Computed properties of Hf4TiAl3 (Fmmm)

This crystal was derived from Ti5Al3 (Fmmm) by replacing 80% of the Ti by Zr in an ordered pattern, then replacing Zr by Hf.

How was it computed?
We optimised the atoms and lattice with plane-wave r2SCAN in VASP, keeping the symmetry. For comparison we relaxed it with PBEsol (VASP), the machine-learned potential SevenNet-l3i5 and optPBE-vdW (VASP).

Computing times, on virtual CPUs of a shared Intel Xeon server
Method | k-points | One run
r2SCAN (VASP) | 8×8×8 | not given
r2SCAN (GPAW) | 8×8×8 | 6.1 min on 8 CPUs
PBEsol (VASP) | 8×8×8 | not given
optPBE-vdW (VASP) | 8×8×8 | not given
SevenNet-l3i5 | n/a | under 1 s on 1 CPU
PBEsol+DMFT (w2dynamics) | 8×8×8 | not given
One run is the wall time to compute the 8-atom cell from scratch, at fixed geometry with those k-points, plus any analysis of its bands, orbitals and charges, which differs between methods. DMFT's k-points and times are for primitive cells, which can have fewer atoms, and one run covers its bands and all the iterations of its loop.

optPBE-vdW is a nonlocal van der Waals functional whose exchange was fitted to molecular dimers. The density of states is a broadened average over interpolated bands, and can be 20% or more from the value at the Fermi level itself.

Where are the atoms?
The crystal is orthorhombic (Fmmm). Its primitive cell in extended XYZ format, in Å:
8
Lattice="0 3.9647 6.1815 3.0782 0 6.1815 3.0782 3.9647 0" pbc="T T T"
Al 3.078 3.965 6.182
Al 3.078 3.965 3.034
Al 3.078 3.965 9.329
Ti 0 0 0
Hf 1.539 1.982 1.547
Hf 4.617 5.947 10.816
Hf 1.539 1.982 4.635
Hf 4.617 5.947 7.728

What does the calculation predict?
Property | Method and value
Formation energy (eV/atom) | r2SCAN gives −0.283, PBEsol gives −0.272, SevenNet-l3i5 gives −0.323, optPBE-vdW gives −0.263
Volume per atom (Å³) | r2SCAN gives 18.86, PBEsol gives 18.49, SevenNet-l3i5 gives 19.09, optPBE-vdW gives 19.21
Bulk modulus (GPa) | SevenNet-l3i5 gives 118
Density of states at E_F (states/eV per atom) | r2SCAN gives 0.94, PBEsol gives 1.05, optPBE-vdW gives 1.07

It has no band gap in r2SCAN, and the states at the Fermi level are mainly Hf d and Ti d. Dynamical mean-field theory (PBEsol+DMFT in w2dynamics; U = 3.7 eV and J = 0.57 eV on Ti d) describes the paramagnet at 600 K. Such results depend on U and J. The paramagnet is a Fermi liquid. It has a mass enhancement of 1.2 and no large unscreened d moment.

What is known of its stability?
At 0 K, SevenNet-l3i5 finds a vibration that is very soft or unstable.